Crystal record: W2Ru2Cu3Ni (Cm)

This crystal was modelled from WRuNi2 (P4/mmm) by replacing 75% of the Ni by Cu in an ordered pattern, then rearranging the Cu and Ni atoms into a pattern of space group Cm.

How was it computed?
The geometry is from r2SCAN (our DFT code, 500 eV cutoff) under symmetry constraints. Single-point runs followed with the hybrid HSE06 (our DFT code).

Computing times, on virtual CPUs of a shared AMD EPYC server
Method | k-points | One run
r2SCAN (our DFT code) | 6×6×5 | 2.5 min on 2 CPUs
r2SCAN (VASP) | 6×6×5 | not given
r2SCAN-L (VASP) | 6×6×5 | not given
r2SCAN+rVV10 (our DFT code) | 6×6×5 | 86 s on 2 CPUs
HSE06 (our DFT code) | 6×6×5 | 3.5 min on 12 CPUs
One run is the wall time to compute the 16-atom cell from scratch, at fixed geometry with those k-points, plus any analysis of its bands, orbitals and charges, which differs between methods.

The properties listed below are for a state with no moment on Ni. HSE06 tends to make a metal's bands too wide and its moments too large, so a GGA is often nearer to measurement. The density of states is a broadened average over interpolated bands, and can be 20% or more from the value at the Fermi level itself. The k-mesh alone can make changes of about 3% in the density of states, so its trend here is hardly resolved.

Where are the atoms?
The crystal is monoclinic (Cm). Its primitive cell in POSCAR format:
W2Ru2Cu3Ni
1.0
0.0007 3.6194 -3.9722
-0.0007 -3.6194 -3.9722
-7.2365 -0.0014 0
Cu Ni Ru W
6 2 4 4
Direct
0.9984 0.5016 0.9988
0.5011 0.9989 0.5014
0.5016 0.9984 0.998
0.7508 0.7492 0.749
0.2492 0.2508 0.2505
0.7504 0.7496 0.2513
0.0005 0.4995 0.5018
0.249 0.251 0.7497
0.7506 0.2514 0.25
0.2485 0.7482 0.7496
0.2486 0.7494 0.25
0.7518 0.2515 0.7496
0.0033 0.0029 0.9978
0.496 0.4969 0.5022
0.0031 0.004 0.5022
0.4971 0.4967 0.9978

What does the calculation predict?
Property | Method and value
Formation energy (eV/atom) | r2SCAN gives 0.225
Volume per atom (Å³) | r2SCAN gives 13.01
Density of states within 0.4 eV of E_F (states/eV per atom) | r2SCAN gives 0.70, HSE06 gives 0.51

It has no band gap in r2SCAN. It has none in HSE06 either.

What is known of its stability?
At 0 K, PBEsol in our DFT code finds no imaginary vibration at the zone centre. In r2SCAN it is unstable against its elements.